Relaxed structures: MgCdZn3Te5

Films of MgCdZn3Te5 with (100) faces were cut to different thicknesses. Each has the bulk's composition, and bare surfaces. Indices refer to the conventional cell of the ordered crystal (Imm2). On the tetragonal axes of the simpler crystal in which Mg and Zn aren't told apart, (100) is of the type {100}. The in-plane lattice was held at the bulk's, and all atoms relaxed.

MgCdZn3Te5 (Imm2), relaxed in LDA (SIESTA):
{"group": "Imm2", "cell": {"a": 4.386, "b": 4.392, "c": 31.158}, "sites": [["Cd", "2b", 0, 0.5, 0.7038], ["Mg", "2b", 0, 0.5, 0.096], ["Te", "2a", 0, 0, 0.1492], ["Te", "2a", 0, 0, 0.3527], ["Te", "2a", 0, 0, 0.5423], ["Te", "2a", 0, 0, 0.7582], ["Te", "2a", 0, 0, 0.9474], ["Zn", "2b", 0, 0.5, 0.3053], ["Zn", "2b", 0, 0.5, 0.4949], ["Zn", "2b", 0, 0.5, 0.9001]]}

The (100) surface of MgCdZn3Te5 (Imm2), 4.4 Å film, relaxed in HSE06 (our DFT code):
20
Lattice="31.6294 0 0 0 4.4397 0 0 0 15.1923" pbc="T T F"
Te 20.335 0 6.063
Te 7.761 0 6.153
Te 1.302 0 6.283
Te 14 0 6.429
Te 26.594 0 6.424
Mg 19.184 2.22 7.137
Zn 0.22 2.22 7.18
Cd 6.574 2.22 7.306
Zn 12.897 2.22 7.302
Zn 25.558 2.22 7.389
Zn 9.743 0 7.803
Cd 22.388 0 7.886
Zn 28.712 0 7.89
Zn 16.035 0 8.012
Mg 3.369 0 8.055
Te 10.779 2.22 8.769
Te 29.815 2.22 8.763
Te 17.116 2.22 8.909
Te 23.576 2.22 9.039
Te 4.521 2.22 9.129

The (100) surface of MgCdZn3Te5 (Imm2), 4.4 Å film, relaxed in PBEsol (our DFT code):
20
Lattice="31.3284 0 0 0 4.3894 0 0 0 15.1923" pbc="T T F"
Te 20.15 0 6.01
Te 7.651 0 6.154
Te 1.297 0 6.251
Te 13.885 0 6.457
Te 26.323 0 6.457
Zn 0.239 2.195 7.167
Mg 19.019 2.195 7.152
Cd 6.497 2.195 7.345
Zn 12.786 2.195 7.32
Zn 25.298 2.195 7.423
Zn 9.634 0 7.769
Cd 22.161 0 7.847
Zn 28.45 0 7.872
Mg 3.355 0 8.04
Zn 15.903 0 8.025
Te 10.659 2.195 8.735
Te 29.55 2.195 8.736
Te 16.962 2.195 8.941
Te 23.316 2.195 9.038
Te 4.486 2.195 9.183

The (100) surface of MgCdZn3Te5 (Imm2), 4.4 Å film, relaxed in r2SCAN (our DFT code):
20
Lattice="31.5653 0 0 0 4.4237 0 0 0 15.1923" pbc="T T F"
Te 7.758 0 6.144
Te 20.302 0 6.055
Te 1.283 0 6.291
Te 13.96 0 6.444
Te 26.531 0 6.434
Mg 19.151 2.212 7.144
Zn 0.214 2.212 7.186
Cd 6.578 2.212 7.321
Zn 12.868 2.212 7.314
Zn 25.509 2.212 7.402
Zn 9.727 0 7.79
Cd 22.36 0 7.871
Zn 28.65 0 7.878
Mg 3.368 0 8.049
Zn 15.996 0 8.006
Te 29.743 2.212 8.748
Te 10.748 2.212 8.759
Te 17.065 2.212 8.901
Te 23.54 2.212 9.048
Te 4.519 2.212 9.137

The (100) surface of MgCdZn3Te5 (Imm2), 4.4 Å film, relaxed in LDA (SIESTA):
20
Lattice="31.1576 0 0 0 4.3921 0 0 0 15.1923" pbc="T T F"
Te 7.758 0 5.994
Te 20.228 0 6.11
Te 26.087 0 6.273
Te 1.221 0 6.419
Te 13.601 0 6.383
Cd 6.642 2.196 7.228
Mg 19.033 2.196 7.2
Zn 0.138 2.196 7.348
Zn 12.566 2.196 7.375
Zn 25.146 2.196 7.375
Zn 9.567 0 7.817
Zn 15.717 0 7.844
Zn 28.145 0 7.817
Mg 3.454 0 7.992
Cd 22.22 0 7.964
Te 16.8 2.196 8.773
Te 29.18 2.196 8.809
Te 10.508 2.196 8.919
Te 4.649 2.196 9.082
Te 23.337 2.196 9.199

The (100) surface of MgCdZn3Te5 (Imm2), 6.6 Å film, relaxed in HSE06 (our DFT code):
30
Lattice="31.6294 0 0 0 4.4397 0 0 0 17.3846" pbc="T T F"
Te 20.52 0 6.198
Te 1.316 0 6.297
Te 8.166 0 6.331
Te 14.197 0 6.368
Te 26.896 0 6.366
Mg 19.109 2.22 6.821
Cd 6.658 2.22 6.924
Zn 0.105 2.22 6.964
Zn 12.96 2.22 6.981
Zn 25.653 2.22 6.975
Mg 2.77 0 8.692
Zn 9.405 0 8.692
Zn 15.509 0 8.692
Cd 21.874 0 8.692
Zn 28.199 0 8.692
Te 4.495 2.22 8.692
Te 10.976 2.22 8.692
Te 17.073 2.22 8.692
Te 23.679 2.22 8.692
Te 29.763 2.22 8.692
Zn 0.105 2.22 10.421
Zn 12.96 2.22 10.404
Zn 25.653 2.22 10.409
Cd 6.658 2.22 10.461
Mg 19.109 2.22 10.563
Te 14.197 0 11.017
Te 26.896 0 11.018
Te 1.316 0 11.088
Te 8.166 0 11.054
Te 20.52 0 11.186

The (100) surface of MgCdZn3Te5 (Imm2), 6.6 Å film, relaxed in PBEsol (our DFT code):
30
Lattice="31.3284 0 0 0 4.3894 0 0 0 17.3846" pbc="T T F"
Te 20.369 0 6.195
Te 1.274 0 6.293
Te 8.111 0 6.347
Te 14.063 0 6.385
Te 26.65 0 6.383
Mg 18.939 2.195 6.853
Zn 0.097 2.195 7.014
Cd 6.617 2.195 6.985
Zn 12.847 2.195 7.034
Zn 25.428 2.195 7.028
Mg 2.702 0 8.692
Zn 9.309 0 8.692
Zn 15.335 0 8.692
Cd 21.653 0 8.692
Zn 27.911 0 8.692
Te 4.441 2.195 8.692
Te 10.855 2.195 8.692
Te 16.877 2.195 8.692
Te 23.446 2.195 8.692
Te 29.449 2.195 8.692
Zn 0.097 2.195 10.371
Cd 6.617 2.195 10.4
Zn 12.847 2.195 10.35
Zn 25.428 2.195 10.356
Mg 18.939 2.195 10.532
Te 8.111 0 11.037
Te 14.063 0 10.999
Te 26.65 0 11.002
Te 1.274 0 11.091
Te 20.369 0 11.189

The (100) surface of MgCdZn3Te5 (Imm2), 6.6 Å film, relaxed in r2SCAN (our DFT code):
30
Lattice="31.5653 0 0 0 4.4237 0 0 0 17.3846" pbc="T T F"
Te 20.484 0 6.189
Te 1.283 0 6.299
Te 8.172 0 6.339
Te 14.167 0 6.376
Te 26.842 0 6.374
Mg 19.067 2.212 6.819
Zn 0.094 2.212 6.991
Cd 6.663 2.212 6.958
Zn 12.949 2.212 7.01
Zn 25.618 2.212 7.005
Mg 2.743 0 8.692
Zn 9.398 0 8.692
Zn 15.471 0 8.692
Cd 21.82 0 8.692
Zn 28.131 0 8.692
Te 4.474 2.212 8.692
Te 10.959 2.212 8.692
Te 17.029 2.212 8.692
Te 23.637 2.212 8.692
Te 29.684 2.212 8.692
Zn 0.094 2.212 10.394
Cd 6.663 2.212 10.427
Zn 12.949 2.212 10.374
Zn 25.618 2.212 10.38
Mg 19.067 2.212 10.566
Te 8.172 0 11.045
Te 14.167 0 11.008
Te 26.842 0 11.011
Te 1.283 0 11.086
Te 20.484 0 11.196

The (100) surface of MgCdZn3Te5 (Imm2), 6.6 Å film, relaxed in LDA (SIESTA):
30
Lattice="31.1576 0 0 0 4.3921 0 0 0 17.3846" pbc="T T F"
Te 20.277 0 6.176
Te 1.313 0 6.282
Te 8.071 0 6.321
Te 14.02 0 6.363
Te 26.504 0 6.359
Mg 18.835 2.196 6.83
Zn 0.106 2.196 7.021
Cd 6.585 2.196 6.988
Zn 12.782 2.196 7.041
Zn 25.258 2.196 7.033
Mg 2.695 0 8.692
Zn 9.222 0 8.692
Zn 15.26 0 8.692
Cd 21.492 0 8.692
Zn 27.729 0 8.692
Te 4.414 2.196 8.692
Te 10.773 2.196 8.692
Te 16.801 2.196 8.692
Te 23.259 2.196 8.692
Te 29.269 2.196 8.692
Zn 12.782 2.196 10.344
Zn 0.106 2.196 10.363
Cd 6.585 2.196 10.397
Zn 25.258 2.196 10.352
Mg 18.835 2.196 10.554
Te 14.02 0 11.022
Te 26.504 0 11.025
Te 1.313 0 11.102
Te 8.071 0 11.063
Te 20.277 0 11.209

The (100) surface of MgCdZn3Te5 (Imm2), 8.8 Å film, relaxed in HSE06 (our DFT code):
40
Lattice="31.6294 0 0 0 4.4397 0 0 0 19.5769" pbc="T T F"
Te 20.515 0 6.131
Te 1.275 0 6.185
Te 8.168 0 6.229
Te 14.185 0 6.347
Te 26.907 0 6.361
Zn 0.147 2.22 6.993
Cd 6.739 2.22 7.018
Mg 19.2 2.22 6.979
Zn 12.999 2.22 7.071
Zn 25.735 2.22 7.109
Mg 2.872 0 8.449
Zn 9.492 0 8.496
Cd 22.038 0 8.469
Zn 15.577 0 8.586
Zn 28.334 0 8.577
Te 4.55 2.22 8.716
Te 11.008 2.22 8.749
Te 17.107 2.22 8.767
Te 23.775 2.22 8.828
Te 29.855 2.22 8.761
Te 7.96 0 10.749
Te 1.293 0 10.81
Te 14.041 0 10.816
Te 26.823 0 10.827
Te 20.365 0 10.861
Zn 12.519 2.22 11
Zn 31.392 2.22 10.991
Cd 6.223 2.22 11.108
Mg 18.686 2.22 11.127
Zn 25.307 2.22 11.081
Zn 9.92 0 12.468
Zn 28.814 0 12.506
Mg 3.385 0 12.598
Zn 15.961 0 12.584
Cd 22.554 0 12.558
Te 11.093 2.22 13.216
Te 30 2.22 13.23
Te 23.983 2.22 13.348
Te 4.701 2.22 13.446
Te 17.09 2.22 13.392

The (100) surface of MgCdZn3Te5 (Imm2), 8.8 Å film, relaxed in PBEsol (our DFT code):
40
Lattice="31.3284 0 0 0 4.3894 0 0 0 19.5769" pbc="T T F"
Te 20.358 0 6.132
Te 1.225 0 6.182
Te 8.103 0 6.271
Te 14.045 0 6.377
Te 26.668 0 6.386
Zn 0.135 2.195 7.038
Cd 6.698 2.195 7.111
Zn 12.883 2.195 7.13
Mg 19.058 2.195 7.065
Zn 25.517 2.195 7.159
Mg 2.813 0 8.446
Zn 9.403 0 8.519
Cd 21.841 0 8.463
Zn 15.403 0 8.604
Zn 28.054 0 8.595
Te 4.504 2.195 8.762
Te 10.895 2.195 8.771
Te 16.907 2.195 8.784
Te 23.56 2.195 8.842
Te 29.552 2.195 8.777
Te 7.895 0 10.735
Te 1.243 0 10.792
Te 13.888 0 10.8
Te 20.168 0 10.815
Te 26.559 0 10.805
Zn 12.39 2.195 10.982
Zn 31.067 2.195 10.973
Cd 6.177 2.195 11.114
Mg 18.477 2.195 11.131
Zn 25.067 2.195 11.057
Zn 9.852 0 12.418
Zn 28.547 0 12.447
Mg 3.394 0 12.511
Zn 15.799 0 12.539
Cd 22.363 0 12.466
Te 11.003 2.195 13.191
Te 29.709 2.195 13.2
Te 23.767 2.195 13.306
Te 4.693 2.195 13.445
Te 16.89 2.195 13.395

The (100) surface of MgCdZn3Te5 (Imm2), 8.8 Å film, relaxed in r2SCAN (our DFT code):
40
Lattice="31.5653 0 0 0 4.4237 0 0 0 19.5769" pbc="T T F"
Te 20.481 0 6.127
Te 1.241 0 6.188
Te 8.181 0 6.238
Te 14.152 0 6.361
Te 26.855 0 6.38
Zn 0.135 2.212 7.012
Mg 19.16 2.212 6.986
Cd 6.757 2.212 7.058
Zn 12.983 2.212 7.096
Zn 25.7 2.212 7.142
Mg 2.848 0 8.449
Zn 9.483 0 8.503
Cd 21.989 0 8.474
Zn 15.53 0 8.597
Zn 28.271 0 8.591
Te 4.535 2.212 8.712
Te 10.99 2.212 8.75
Te 17.056 2.212 8.764
Te 23.737 2.212 8.839
Te 29.784 2.212 8.765
Te 7.954 0 10.738
Te 1.273 0 10.813
Te 14.002 0 10.812
Te 26.772 0 10.827
Te 20.318 0 10.865
Zn 12.489 2.212 10.986
Zn 31.313 2.212 10.98
Cd 6.207 2.212 11.103
Mg 18.631 2.212 11.128
Zn 25.266 2.212 11.074
Zn 9.918 0 12.435
Cd 22.539 0 12.519
Zn 28.766 0 12.48
Mg 3.378 0 12.591
Zn 15.918 0 12.564
Te 11.073 2.212 13.197
Te 29.935 2.212 13.216
Te 23.964 2.212 13.339
Te 4.699 2.212 13.45
Te 17.023 2.212 13.389

The (100) surface of MgCdZn3Te5 (Imm2), 8.8 Å film, relaxed in LDA (SIESTA):
40
Lattice="31.1576 0 0 0 4.3921 0 0 0 19.5769" pbc="T T F"
Te 1.219 0 6.149
Te 20.264 0 6.122
Te 8.041 0 6.208
Te 14.01 0 6.344
Te 26.5 0 6.362
Zn 0.124 2.196 7.057
Cd 6.683 2.196 7.137
Mg 18.968 2.196 7.078
Zn 12.842 2.196 7.153
Zn 25.356 2.196 7.208
Mg 2.813 0 8.391
Zn 9.338 0 8.457
Cd 21.711 0 8.461
Zn 15.344 0 8.586
Zn 27.879 0 8.572
Te 4.477 2.196 8.771
Te 10.82 2.196 8.773
Te 16.844 2.196 8.829
Te 29.372 2.196 8.809
Te 23.393 2.196 8.9
Te 1.265 0 10.747
Te 7.814 0 10.677
Te 13.793 0 10.768
Te 20.056 0 10.806
Te 26.399 0 10.804
Zn 12.3 2.196 11.005
Zn 30.923 2.196 10.991
Cd 6.132 2.196 11.116
Zn 24.917 2.196 11.119
Mg 18.392 2.196 11.186
Zn 9.777 0 12.369
Cd 22.262 0 12.44
Zn 28.421 0 12.424
Mg 3.39 0 12.499
Zn 15.703 0 12.52
Te 10.921 2.196 13.215
Te 29.588 2.196 13.233
Te 16.798 2.196 13.428
Te 23.62 2.196 13.369
Te 4.685 2.196 13.455
